Crystal record: Ba2IrPtSe6 (Fm-3m)

This crystal was built from Ba2IrNiO6 (Fm-3m) by replacing Ni by Pt, then replacing O by Se.

How was it computed?
We optimised the atoms and lattice with plane-wave r2SCAN in VASP, keeping the symmetry. We then ran the hybrid HSE06 (VASP) on the result. For comparison we relaxed it with PBEsol (Quantum ESPRESSO) and the machine-learned potential MACE-MPA-0.

Computing times, on virtual CPUs of a shared Intel Xeon server
Method | k-points | One run
r2SCAN (VASP) | 6×6×6 | not given
r2SCAN (GPAW) | 6×6×6 | 5.2 min on 8 CPUs
PBEsol (Quantum ESPRESSO) | 6×6×6 | not given
MS0 (VASP) | 6×6×6 | not given
LAK (VASP) | 6×6×6 | not given
HSE06 (VASP) | 6×6×6 | not given
HSEsol (VASP) | 6×6×6 | not given
MACE-MPA-0 | n/a | under 1 s on 1 CPU
One run is the wall time to compute the 10-atom cell from scratch, at fixed geometry with those k-points, plus any analysis of its bands, orbitals and charges, which differs between methods. HSE06 (VASP) takes its exact exchange from every second k-point along each axis. HSEsol (VASP) takes its exact exchange from every second k-point along each axis.

A machine-learned potential finds that this structure, once disturbed, distorts and gains at least 169 meV per atom. HSE06 tends to make a metal's bands too wide and its moments too large, so a GGA is often nearer to measurement. The density of states is a broadened average over interpolated bands, and can be 20% or more from the value at the Fermi level itself.

Where are the atoms?
data_Ba2IrPtSe6
_symmetry_space_group_name_H-M 'Fm-3m'
_symmetry_Int_Tables_number 225
_cell_length_a 10.097
_cell_length_b 10.097
_cell_length_c 10.097
_cell_angle_alpha 90
_cell_angle_beta 90
_cell_angle_gamma 90
loop_
_atom_site_label
_atom_site_fract_x
_atom_site_fract_y
_atom_site_fract_z
Se1 0 0 0.251
Pt1 0 0 0
Ba1 0.25 0.25 0.25
Ir1 0 0 0.5

What does the calculation predict?
Formation energy (eV/atom): r2SCAN gives −0.786, PBEsol gives −0.658, MACE-MPA-0 gives −0.670
Volume per atom (Å³): r2SCAN gives 25.74, PBEsol gives 24.90, MACE-MPA-0 gives 25.99
Density of states at E_F (states/eV per atom): r2SCAN gives 1.12, HSE06 gives 0.75, PBEsol gives 1.08

It has no band gap in r2SCAN, and the states at the Fermi level are mainly Se p and Ir d. It has none in HSE06 or HSEsol either. Local-orbital BLYP in the program SIESTA disagrees on the volume per atom, giving 28.51 Å³.

What is known of its stability?
At 0 K, MACE-MPA-0 finds it unstable, with imaginary vibration at the zone centre (down to 126i cm⁻¹).